Relaxed structures: YSc6InN8

In YSc6InN8, every In atom was replaced by Al or Ga. Each began in the structure of YSc6InN8, and the atoms and the lattice relaxed within its symmetry.

YSc6InN8 (Pm), relaxed in LDA (VASP):
{"group": "Pm", "cell": {"a": 6.371, "b": 3.194, "c": 9.036, "beta": 90.21}, "sites": [["In", "1a", 0.9978, 0, 0.9958], ["N", "1a", 0.0002, 0, 0.7427], ["N", "1a", 0.5035, 0, 0.7492], ["N", "1a", 0.5115, 0, 0.2522], ["N", "1a", 0.9864, 0, 0.2603], ["N", "1b", 0.2513, 0.5, 0.5073], ["N", "1b", 0.2627, 0.5, 0.9915], ["N", "1b", 0.7409, 0.5, 0.9981], ["N", "1b", 0.7473, 0.5, 0.5038], ["Sc", "1a", 0.5018, 0, 0.5041], ["Sc", "1a", 0.5057, 0, 0.9941], ["Sc", "1a", 0.9969, 0, 0.5038], ["Sc", "1b", 0.2504, 0.5, 0.7476], ["Sc", "1b", 0.7465, 0.5, 0.2532], ["Sc", "1b", 0.7497, 0.5, 0.7472], ["Y", "1b", 0.2476, 0.5, 0.2487]]}
